Crystal record: YAlV2O8 (I-4)

This crystal was built from ScVO4 (I41/a) by replacing 50% of the Sc by Y in an ordered pattern, then replacing Sc by Al.

r2SCAN: meta-GGA DFT (our DFT code), gave the structure
HSE06: hybrid DFT (VASP), at the r2SCAN geometry
PBEsol: plane-wave DFT (our DFT code), relaxed for itself

Computing times, on virtual CPUs of a shared AMD EPYC server
Method | k-points | One run
r2SCAN (our DFT code) | 5×5×5 | 33 s on 1 CPU
PBEsol (our DFT code) | 5×5×5 | 23 s on 1 CPU
r2SCAN+D3(BJ)-ATM (our DFT code) | 5×5×5 | 21 s on 1 CPU
TASK (VASP) | 5×5×5 | not given
HSEsol (VASP) | 3×3×3 | not given
HSE06 (VASP) | 3×3×3 | not given
One run is the wall time to compute the 12-atom cell from scratch, at fixed geometry with those k-points, plus any analysis of its bands, orbitals and charges, which differs between methods.

A machine-learned potential finds that this structure, once disturbed, distorts and gains at least 61 meV per atom.

data_YAlV2O8
_symmetry_space_group_name_H-M 'I-4'
_symmetry_Int_Tables_number 82
_cell_length_a 4.779
_cell_length_b 4.779
_cell_length_c 11.078
_cell_angle_alpha 90
_cell_angle_beta 90
_cell_angle_gamma 90
loop_
_atom_site_label
_atom_site_fract_x
_atom_site_fract_y
_atom_site_fract_z
O1 0.2283 0.312 0.0686
O2 0.3379 0.2512 0.3347
Y1 0 0.5 0.25
Al1 0 0 0
V1 0.5 0 0.25
V2 0 0 0.5

At 0 K, r2SCAN finds it unstable, with imaginary vibration at the zone centre (down to 178i cm⁻¹).

Property | r2SCAN | HSE06 | PBEsol
Band gap (eV) | 2.44 | 3.57 | 2.09
Formation energy (eV/atom) | −2.864 | n/a | −2.696
Volume per atom (Å³) | 10.54 | n/a | 10.40
Harmonic-mean hole mass (m_e) | 1.74 | n/a | 1.64
Long-wavelength refractive index | 2.25 | n/a | 2.37
Highest TO phonon at Γ (cm⁻¹) | 861 | n/a | 835

In r2SCAN the gap is nearly direct; the valence edge is mainly O p; the conduction edge is mainly V d.